Computed properties of Y3In3GaAlN8 (C222)

This crystal was built from Sc3In4AlN8 (C222; itself made from ScN by substitution) by replacing Sc by Y, then replacing 25% of the In by Ga in an ordered pattern.

How was it computed?
PBEsol: plane-wave DFT (VASP), gave the structure
SevenNet-l3i5+D3(BJ): machine-learned potential, relaxed for itself

Computing times, on virtual CPUs of a shared server
Method | k-points | One run
PBEsol (VASP) | 5×5×4 | 3.9 min on 4 CPUs
revTPSS (VASP) | 5×5×4 | 6.5 min on 4 CPUs
SevenNet-l3i5+D3(BJ) | n/a | under 1 s on 1 CPU
One run is the wall time to compute the 16-atom cell from scratch, at fixed geometry with those k-points, plus any analysis of its bands, orbitals and charges, which differs between methods.

A machine-learned potential finds that this structure, once disturbed, distorts and gains at least 33 meV per atom.

Where are the atoms?
data_Y3In3GaAlN8
_symmetry_space_group_name_H-M 'C222'
_symmetry_Int_Tables_number 21
_cell_length_a 6.564
_cell_length_b 9.17
_cell_length_c 6.622
_cell_angle_alpha 90
_cell_angle_beta 90
_cell_angle_gamma 90
loop_
_atom_site_label
_atom_site_fract_x
_atom_site_fract_y
_atom_site_fract_z
N1 0 0.272 0.5
N2 0 0.2544 0
N3 0.2475 0.0049 0.2758
Al1 0 0.5 0.5
Y1 0 0 0
Y2 0.25 0.25 0.7355
Ga1 0 0 0.5
In1 0.25 0.25 0.2591
In2 0 0.5 0

What does the calculation predict?
Property | Method and value
Band gap (eV) | PBEsol gives 0.71
Formation energy (eV/atom) | PBEsol gives −0.738, SevenNet-l3i5+D3(BJ) gives −0.756
Volume per atom (Å³) | PBEsol gives 12.46, SevenNet-l3i5+D3(BJ) gives 12.63
Harmonic-mean electron mass (m_e) | PBEsol gives 0.174

In PBEsol the gap is direct; the valence edge is mainly N p; the conduction edge is mainly N s, N p and Ga s.

What is known of its stability?
At 0 K, SevenNet-l3i5+D3(BJ) finds it unstable, with imaginary vibration at the zone centre (down to 131i cm⁻¹).